Relaxed structures: ZrTi3O8

A uniaxial stress strained ZrTi3O8 along [001]. Positive strain is tensile. Indices refer to the conventional cell of the ordered crystal (C222). On the tetragonal axes of the simpler crystal in which Ti and Zr aren't told apart, [001] is of the type <110>. The atoms and the rest of the lattice relaxed, so that the only stress is the imposed one.

ZrTi3O8 (C222), -1% uniaxial strain along [001], relaxed in PBE (VASP):
{"group": "C222", "cell": {"a": 5.471, "b": 10.072, "c": 5.402}, "sites": [["O", "4g", 0, 0.2115, 0], ["O", "4h", 0, 0.2923, 0.5], ["O", "8l", 0.2419, 0.449, 0.26], ["Ti", "2c", 0, 0.5, 0.5], ["Ti", "4k", 0.25, 0.25, 0.2553], ["Zr", "2a", 0, 0, 0]]}

ZrTi3O8 (C222), +1% uniaxial strain along [001], relaxed in PBE (VASP):
{"group": "C222", "cell": {"a": 5.425, "b": 9.987, "c": 5.511}, "sites": [["O", "4g", 0, 0.2128, 0], ["O", "4h", 0, 0.2917, 0.5], ["O", "8l", 0.2426, 0.4501, 0.2605], ["Ti", "2c", 0, 0.5, 0.5], ["Ti", "4k", 0.25, 0.25, 0.2555], ["Zr", "2a", 0, 0, 0]]}

ZrTi3O8 (C222), +2% uniaxial strain along [001], relaxed in PBE (VASP):
{"group": "C222", "cell": {"a": 5.403, "b": 9.946, "c": 5.566}, "sites": [["O", "4g", 0, 0.2134, 0], ["O", "4h", 0, 0.2914, 0.5], ["O", "8l", 0.243, 0.4506, 0.2606], ["Ti", "2c", 0, 0.5, 0.5], ["Ti", "4k", 0.25, 0.25, 0.2556], ["Zr", "2a", 0, 0, 0]]}

ZrTi3O8 (C222), +2% uniaxial strain along [001], other dimensions held, relaxed in PBE (VASP):
{"group": "C222", "cell": {"a": 5.448, "b": 10.028, "c": 5.566}, "sites": [["O", "4g", 0, 0.2122, 0], ["O", "4h", 0, 0.2921, 0.5], ["O", "8l", 0.2427, 0.4498, 0.2605], ["Ti", "2c", 0, 0.5, 0.5], ["Ti", "4k", 0.25, 0.25, 0.2557], ["Zr", "2a", 0, 0, 0]]}
